Relaxed structures: InAs

One point defect at a time was put into InAs: As vacancy; In vacancy; In interstitial. The perfect cell has 32 atoms. Its lattice was held, and the atoms relaxed.

A neutral In interstitial in InAs (F-43m), 32-atom cell, relaxed in PBEsol (VASP):
{"group": "I-43m", "cell": {"a": 12.183}, "sites": [["As", "8c", 0.2395, 0.2395, 0.7605], ["As", "12d", 0, 0.25, 0.5], ["As", "12e", 0, 0, 0.2495], ["In", "2a", 0, 0, 0], ["In", "8c", 0.1389, 0.1389, 0.1389], ["In", "24g", 0.1222, 0.1222, 0.6228]]}
